Relaxed structures: CaLaGaSi

In CaLaGaSi, every La atom was replaced by Sr, Y or Lu. Each began in the structure of CaLaGaSi, and the atoms and the lattice relaxed within its symmetry.

CaLaGaSi (Amm2), relaxed in optB86b-vdW (VASP):
{"group": "Amm2", "cell": {"a": 4.076, "b": 4.497, "c": 11.11}, "sites": [["Ca", "2a", 0, 0, 0], ["Ga", "2b", 0.5, 0, 0.4334], ["La", "2b", 0.5, 0, 0.7209], ["Si", "2a", 0, 0, 0.2919]]}

CaLaGaSi (Amm2), relaxed in vdW-DF (SIESTA):
{"group": "Amm2", "cell": {"a": 4.172, "b": 4.598, "c": 11.313}, "sites": [["Ca", "2a", 0, 0, 0.9996], ["Ga", "2b", 0.5, 0, 0.4353], ["La", "2b", 0.5, 0, 0.7219], ["Si", "2a", 0, 0, 0.2893]]}

CaSrGaSi (Amm2), relaxed in optB86b-vdW (VASP):
{"group": "Amm2", "cell": {"a": 4.151, "b": 4.528, "c": 11.397}, "sites": [["Ca", "2a", 0, 0, 0.9983], ["Ga", "2b", 0.5, 0, 0.4308], ["Si", "2a", 0, 0, 0.2985], ["Sr", "2b", 0.5, 0, 0.7186]]}

CaSrGaSi (Amm2), relaxed in vdW-DF (SIESTA):
{"group": "Amm2", "cell": {"a": 4.263, "b": 4.636, "c": 11.567}, "sites": [["Ca", "2a", 0, 0, 0.9975], ["Ga", "2b", 0.5, 0, 0.4326], ["Si", "2a", 0, 0, 0.2963], ["Sr", "2b", 0.5, 0, 0.7198]]}

CaYGaSi (Amm2), relaxed in PBEsol (our DFT code):
{"group": "Amm2", "cell": {"a": 3.96, "b": 4.306, "c": 10.759}, "sites": [["Ca", "2a", 0, 0, 0.0038], ["Ga", "2b", 0.5, 0, 0.4327], ["Si", "2a", 0, 0, 0.2869], ["Y", "2b", 0.5, 0, 0.7228]]}

CaYGaSi (Amm2), relaxed in optB86b-vdW (VASP):
{"group": "Amm2", "cell": {"a": 3.981, "b": 4.335, "c": 10.773}, "sites": [["Ca", "2a", 0, 0, 0.0032], ["Ga", "2b", 0.5, 0, 0.4341], ["Si", "2a", 0, 0, 0.2858], ["Y", "2b", 0.5, 0, 0.723]]}

CaYGaSi (Amm2), relaxed in vdW-DF (SIESTA):
{"group": "Amm2", "cell": {"a": 4.061, "b": 4.425, "c": 10.959}, "sites": [["Ca", "2a", 0, 0, 0.0027], ["Ga", "2b", 0.5, 0, 0.4357], ["Si", "2a", 0, 0, 0.2833], ["Y", "2b", 0.5, 0, 0.7244]]}

CaLuGaSi (Amm2), relaxed in PBEsol (our DFT code):
{"group": "Amm2", "cell": {"a": 3.918, "b": 4.219, "c": 10.668}, "sites": [["Ca", "2a", 0, 0, 0.0052], ["Ga", "2b", 0.5, 0, 0.4329], ["Lu", "2b", 0.5, 0, 0.7235], ["Si", "2a", 0, 0, 0.2845]]}

CaLuGaSi (Amm2), relaxed in optB86b-vdW (VASP):
{"group": "Amm2", "cell": {"a": 3.939, "b": 4.252, "c": 10.681}, "sites": [["Ca", "2a", 0, 0, 0.0044], ["Ga", "2b", 0.5, 0, 0.4343], ["Lu", "2b", 0.5, 0, 0.7236], ["Si", "2a", 0, 0, 0.2837]]}

CaLuGaSi (Amm2), relaxed in vdW-DF (SIESTA):
{"group": "Amm2", "cell": {"a": 4.021, "b": 4.353, "c": 10.875}, "sites": [["Ca", "2a", 0, 0, 0.0039], ["Ga", "2b", 0.5, 0, 0.4356], ["Lu", "2b", 0.5, 0, 0.725], ["Si", "2a", 0, 0, 0.2816]]}

CaLuGaSi (Amm2), held on the lattice of CaLaGaSi, relaxed in r2SCAN (our DFT code):
{"group": "Amm2", "cell": {"a": 4.094, "b": 4.557, "c": 11.152}, "sites": [["Ca", "2a", 0, 0, 0.0014], ["Ga", "2b", 0.5, 0, 0.4279], ["Lu", "2b", 0.5, 0, 0.7332], ["Si", "2a", 0, 0, 0.2837]]}

CaLuGaSi (Amm2), held on the lattice of CaLaGaSi, relaxed in PBEsol (our DFT code):
{"group": "Amm2", "cell": {"a": 4.048, "b": 4.464, "c": 11.091}, "sites": [["Ca", "2a", 0, 0, 0.0032], ["Ga", "2b", 0.5, 0, 0.4298], ["Lu", "2b", 0.5, 0, 0.7294], ["Si", "2a", 0, 0, 0.2838]]}

CaLuGaSi (Amm2), held on the lattice of CaLaGaSi, relaxed in optB86b-vdW (VASP):
{"group": "Amm2", "cell": {"a": 4.076, "b": 4.497, "c": 11.109}, "sites": [["Ca", "2a", 0, 0, 0.0024], ["Ga", "2b", 0.5, 0, 0.4316], ["Lu", "2b", 0.5, 0, 0.7293], ["Si", "2a", 0, 0, 0.2827]]}

CaLuGaSi (Amm2), held on the lattice of CaLaGaSi, relaxed in vdW-DF (SIESTA):
{"group": "Amm2", "cell": {"a": 4.172, "b": 4.598, "c": 11.313}, "sites": [["Ca", "2a", 0, 0, 0.0021], ["Ga", "2b", 0.5, 0, 0.4333], ["Lu", "2b", 0.5, 0, 0.7309], ["Si", "2a", 0, 0, 0.2798]]}
